Crystal record: Sr8V3Rh2 (P-4m2)

The starting structure is that of Sr8Rh5 (Pm-3m), with the Rh on one of its sites replaced by V.

VASP relaxed the atoms and the lattice in PBE, with PBE PAW potentials (V_pv, Sr_sv, Rh_pv), a 520 eV cutoff, Gaussian smearing of 0.1 eV and 4×4×2 k-points along the computed cell's own vectors. The spins are collinear and spin–orbit coupling is left out, so no moment has an orbital part. An atom's moment is the part within a sphere round it, so the atoms' moments needn't add up to the cell's. In a test, such moments on V to Ni lay typically 0.2 to 0.4 μB from measured ordered moments. In a test, a search of spin orders like the one below ended with antiparallel spins for three in four known antiferromagnets, and with parallel ones for seven in eight ferromagnets.

Computing times, on virtual CPUs of a shared server
Method | k-points | Work | Runs | Total CPU time
PBE (VASP) | 4×4×2 | 1 cell of 26 atoms, relaxed | 8 | 29 h
A total includes any relaxation, mostly from another method's geometry, and further runs for band edges, spin states, other properties or references, whose cells and meshes can differ.

A machine-learned potential finds that the relaxed structure, once disturbed, distorts and gains about 230 meV per atom or more. The relaxed crystal lies within 0.1 Å of the higher symmetry Pm-3m. In a test of crystals so near a higher symmetry, about one in twenty had stopped over 1 meV per atom short of its minimum. The PBE formation energy is against the pure elements, each relaxed by the same method, and has no fitted corrections. In a test on known compounds, such values lay typically 0.05 eV per atom from measured enthalpies, and over 0.18 in one case of ten.

The crystal is tetragonal (P-4m2). Its 26-atom cell in fractional coordinates:
a, b, c = 7.697, 7.697, 15.334 Å; α, β, γ = 90°, 90°, 90°
V 0.5 0.5 0
V 0.5 0 0.2512
V 0 0.5 0.2488
V 0.5 0.5 0.5
V 0.5 0 0.7512
V 0 0.5 0.7488
Sr 0.2453 0.246 0.3765
Sr 0.246 0.7547 0.1235
Sr 0.754 0.2453 0.1235
Sr 0.7547 0.754 0.3765
Sr 0.754 0.7547 0.1235
Sr 0.7547 0.246 0.3765
Sr 0.2453 0.754 0.3765
Sr 0.246 0.2453 0.1235
Sr 0.2453 0.246 0.8765
Sr 0.246 0.7547 0.6235
Sr 0.754 0.2453 0.6235
Sr 0.7547 0.754 0.8765
Sr 0.754 0.7547 0.6235
Sr 0.7547 0.246 0.8765
Sr 0.2453 0.754 0.8765
Sr 0.246 0.2453 0.6235
Rh 0 0 0
Rh 0.5 0.5 0.25
Rh 0 0 0.5
Rh 0.5 0.5 0.75

Spin moments in μB, in the same order of atoms:
PBE: 3.15 3.10 −3.10 −3.15 −3.10 3.10 −0.03 0.03 0.03 −0.03 0.03 −0.03 −0.03 0.03 0.03 −0.03 −0.03 0.03 −0.03 0.03 0.03 −0.03 0.06 0.00 −0.06 0.00

Net spin moment of the 26-atom cell: PBE gives 0.00 μB
Formation energy: PBE gives 0.527 eV/atom
Volume: PBE gives 34.94 Å³ per atom

In PBE the state given has antiparallel spins that cancel, and no gap or one of under 0.1 eV. Its spins started with sizes of 2.5 μB on V. The cell was doubled to hold this order. The crystal was first relaxed from a start with parallel spins, and two other patterns of signs were then tried at that geometry. The lower lay 57 meV per atom of V below the first state, so it was relaxed in its turn and is the one given. The first had parallel spins, with a net moment of 29.80 μB for this cell. An order that wasn't tried may lie lower. The relaxation kept the symmetry of the atoms and their starting spins. Any distortions of under 0.02 Å were then averaged out. The crystal started in the space group Pm-3m and ended in P-4m2. That change may belong to this one state at 0 K, and need not be seen in a sample.

As the formation energy is positive, the crystal is unstable against its elements in this method.